Relaxed structures: LiLaPd

In LiLaPd, a fraction x of the Li atoms was replaced by Cd. Every composition used one cell of 9 atoms with 3 of these sites, and the atoms and the lattice relaxed.

LiLaPd (P-62m), relaxed in PBEsol (VASP):
{"group": "P-62m", "cell": {"a": 7.319, "c": 4.188}, "sites": [["La", "3f", 0, 0.5873, 0], ["Li", "3g", 0, 0.2286, 0.5], ["Pd", "1a", 0, 0, 0], ["Pd", "2d", "1/3", "2/3", 0.5]]}

CdLaPd (P-62m), relaxed in PBEsol (VASP):
{"group": "P-62m", "cell": {"a": 7.645, "c": 4.094}, "sites": [["Cd", "3g", 0, 0.2471, 0.5], ["La", "3f", 0, 0.5913, 0], ["Pd", "1a", 0, 0, 0], ["Pd", "2d", "1/3", "2/3", 0.5]]}
